Relaxed structures: Fe6Co5Ni

The amount of Zn in Fe6Co5Ni was varied, by putting it in place of one Co atom (site 3 of 3) in cells of 24 and 12 atoms. In each cell the atoms and the lattice relaxed.

Zn substituting for Co (site 3 of 3) in Fe6Co5Ni (Pmmm), 10% Zn, spin-polarized, relaxed in PBE:
{"group": "Fmm2", "cell": {"a": 5.739, "b": 11.366, "c": 17.096}, "sites": [["Co", "4a", 0, 0, 0.0842], ["Co", "4a", 0, 0, 0.4161], ["Co", "4a", 0, 0, 0.9152], ["Co", "8c", 0, 0.248, 0.583], ["Co", "8c", 0, 0.2497, 0.4161], ["Co", "8c", 0, 0.2498, 0.7508], ["Fe", "16e", 0.2452, 0.1279, 0.1676], ["Fe", "16e", 0.2454, 0.1264, 0.9985], ["Fe", "16e", 0.2496, 0.1258, 0.8338], ["Ni", "4a", 0, 0, 0.2514], ["Ni", "4a", 0, 0, 0.7497], ["Zn", "4a", 0, 0, 0.5838]]}

Zn substituting for Co (site 3 of 3) in Fe6Co5Ni (Pmmm), 20% Zn, spin-polarized, relaxed in PBE:
12
Lattice="0 0 2.8825 5.6829 0 0 0 8.5907 0" pbc="T T T"
Fe 1.361 2.907 0
Fe 4.322 2.907 0
Fe 1.414 5.735 0
Fe 4.269 5.735 0
Fe 1.385 8.537 0
Fe 4.297 8.537 0
Co 0 1.421 1.441
Zn 2.841 1.442 1.441
Co 0 4.325 1.441
Ni 2.841 4.32 1.441
Co 0 7.135 1.441
Co 2.841 7.133 1.441
